Relaxed structures: BeCN2

In BeCN2, one C atom in 9 was replaced by B or Ge. All runs used one cell of 36 atoms, in which the atoms and the lattice relaxed.

BeCN2 (I-4m2), relaxed in GAM (VASP):
{"group": "I-4m2", "cell": {"a": 3.047, "c": 8.639}, "sites": [["Be", "2a", 0, 0, 0], ["C", "2c", 0, 0.5, 0.25], ["N", "4f", 0, 0.5, 0.1079]]}

B substituting for C in BeCN2 (I-4m2), 1 in 9, relaxed in r2SCAN (our DFT code):
{"group": "I-4m2", "cell": {"a": 8.878, "c": 8.64}, "sites": [["B", "2a", 0, 0, 0], ["Be", "2d", 0, 0.5, 0.75], ["Be", "8h", 0.1671, 0.3329, 0.25], ["Be", "8i", 0, 0.1616, 0.7493], ["C", "8g", 0.1682, 0.1682, 0.5], ["C", "8i", 0, 0.3336, 0.9998], ["N", "4e", 0, 0, 0.1526], ["N", "8i", 0, 0.3332, 0.1416], ["N", "8i", 0, 0.3337, 0.8588], ["N", "16j", 0.168, 0.1681, 0.3588]]}

B substituting for C in BeCN2 (I-4m2), 1 in 9, relaxed in PBEsol (our DFT code):
{"group": "I-4m2", "cell": {"a": 8.847, "c": 8.652}, "sites": [["B", "2a", 0, 0, 0], ["Be", "2d", 0, 0.5, 0.75], ["Be", "8h", 0.1671, 0.3329, 0.25], ["Be", "8i", 0, 0.1622, 0.7492], ["C", "8g", 0.1682, 0.1682, 0.5], ["C", "8i", 0, 0.3334, 0.9999], ["N", "4e", 0, 0, 0.1532], ["N", "8i", 0, 0.333, 0.1422], ["N", "8i", 0, 0.3337, 0.8583], ["N", "16j", 0.168, 0.1682, 0.6417]]}

B substituting for C in BeCN2 (I-4m2), 1 in 9, relaxed in GAM (VASP):
{"group": "I-4m2", "cell": {"a": 9.11, "c": 8.711}, "sites": [["B", "2a", 0, 0, 0], ["Be", "2d", 0, 0.5, 0.75], ["Be", "8h", 0.167, 0.333, 0.25], ["Be", "8i", 0, 0.1596, 0.7501], ["C", "8g", 0.1682, 0.1682, 0.5], ["C", "8i", 0, 0.3338, 0.9998], ["N", "4e", 0, 0, 0.1524], ["N", "8i", 0, 0.3335, 0.1412], ["N", "8i", 0, 0.3336, 0.8591], ["N", "16j", 0.1677, 0.1684, 0.3592]]}

Ge substituting for C in BeCN2 (I-4m2), 1 in 9, relaxed in r2SCAN (our DFT code):
{"group": "I-4m2", "cell": {"a": 8.973, "c": 8.749}, "sites": [["Be", "2d", 0, 0.5, 0.75], ["Be", "8h", 0.1675, 0.3325, 0.25], ["Be", "8i", 0, 0.1709, 0.7378], ["C", "8g", 0.1723, 0.1723, 0.5], ["C", "8i", 0, 0.3358, 0.9994], ["Ge", "2a", 0, 0, 0], ["N", "4e", 0, 0, 0.1879], ["N", "8i", 0, 0.334, 0.1397], ["N", "8i", 0, 0.3346, 0.8594], ["N", "16j", 0.1706, 0.1739, 0.6394]]}

Ge substituting for C in BeCN2 (I-4m2), 1 in 9, relaxed in PBEsol (our DFT code):
{"group": "I-4m2", "cell": {"a": 8.941, "c": 8.757}, "sites": [["Be", "2d", 0, 0.5, 0.75], ["Be", "8h", 0.1676, 0.3324, 0.25], ["Be", "8i", 0, 0.172, 0.7382], ["C", "8g", 0.1724, 0.1724, 0.5], ["C", "8i", 0, 0.3356, 0.9996], ["Ge", "2a", 0, 0, 0], ["N", "4e", 0, 0, 0.1888], ["N", "8i", 0, 0.3339, 0.1405], ["N", "8i", 0, 0.3346, 0.859], ["N", "16j", 0.1705, 0.1742, 0.64]]}

Ge substituting for C in BeCN2 (I-4m2), 1 in 9, relaxed in GAM (VASP):
{"group": "I-4m2", "cell": {"a": 9.196, "c": 8.822}, "sites": [["Be", "2d", 0, 0.5, 0.75], ["Be", "8h", 0.1672, 0.3328, 0.25], ["Be", "8i", 0, 0.1689, 0.7373], ["C", "8g", 0.1722, 0.1722, 0.5], ["C", "8i", 0, 0.3357, 0.9991], ["Ge", "2a", 0, 0, 0], ["N", "4e", 0, 0, 0.1861], ["N", "8i", 0, 0.3341, 0.139], ["N", "8i", 0, 0.3343, 0.8595], ["N", "16j", 0.1708, 0.1731, 0.6391]]}
